Relaxed structures: Cd2SnO4

In Cd2SnO4, a fraction x of the Sn atoms was replaced by Si. Every composition used one cell of 14 atoms with 2 of these sites, and the atoms and the lattice relaxed.

Cd2SiO4 (Imma), relaxed in PBEsol (VASP):
{"group": "Imma", "cell": {"a": 5.827, "b": 6.136, "c": 9.305}, "sites": [["Cd", "4b", 0, 0, 0.5], ["Cd", "4e", 0, 0.25, 0.8869], ["O", "8h", 0, 0.0492, 0.2509], ["O", "8i", 0.2463, 0.25, 0.063], ["Si", "4c", 0.25, 0.25, 0.25]]}
